Relaxed structures: HfS2

In HfS2, every Hf atom was replaced by Ti or Zr. Each began in the structure of HfS2, and the atoms and the lattice relaxed within its symmetry.

HfS2 (Pca21), relaxed in r2SCAN:
{"group": "Pca2_1", "cell": {"a": 6.372, "b": 6.054, "c": 6.154}, "sites": [["Hf", "4a", 0.0566, 0.278, 0.2484], ["S", "4a", 0.1181, 0.0844, 0.8645], ["S", "4a", 0.2491, 0.562, 0.0002]]}

HfS2 (Pca21), relaxed in PBE:
{"group": "Pca2_1", "cell": {"a": 6.392, "b": 6.077, "c": 6.17}, "sites": [["Hf", "4a", 0.0575, 0.2782, 0.2485], ["S", "4a", 0.1184, 0.0839, 0.8657], ["S", "4a", 0.2494, 0.5626, 0.9987]]}

TiS2 (Pca21), relaxed in r2SCAN:
{"group": "Pca2_1", "cell": {"a": 6.069, "b": 5.863, "c": 5.878}, "sites": [["S", "4a", 0.1213, 0.0832, 0.863], ["S", "4a", 0.2462, 0.5657, 0.9997], ["Ti", "4a", 0.067, 0.2791, 0.2503]]}

ZrS2 (Pca21), relaxed in PBE:
{"group": "Pca2_1", "cell": {"a": 6.436, "b": 6.119, "c": 6.184}, "sites": [["S", "4a", 0.1195, 0.0835, 0.8651], ["S", "4a", 0.2493, 0.5657, 0.9978], ["Zr", "4a", 0.0598, 0.2798, 0.2501]]}

TiS2 (Pca21), held on the lattice of HfS2, relaxed in r2SCAN:
{"group": "Pca2_1", "cell": {"a": 6.373, "b": 6.054, "c": 6.153}, "sites": [["S", "4a", 0.1349, 0.0777, 0.8715], ["S", "4a", 0.2436, 0.5538, 0.497], ["Ti", "4a", 0.0775, 0.2786, 0.2446]]}

TiS2 (Pca21), held on the lattice of HfS2, relaxed in PBE:
{"group": "Pca2_1", "cell": {"a": 6.392, "b": 6.077, "c": 6.17}, "sites": [["S", "4a", 0.1362, 0.0766, 0.8735], ["S", "4a", 0.2441, 0.5542, 0.4943], ["Ti", "4a", 0.0777, 0.278, 0.2452]]}
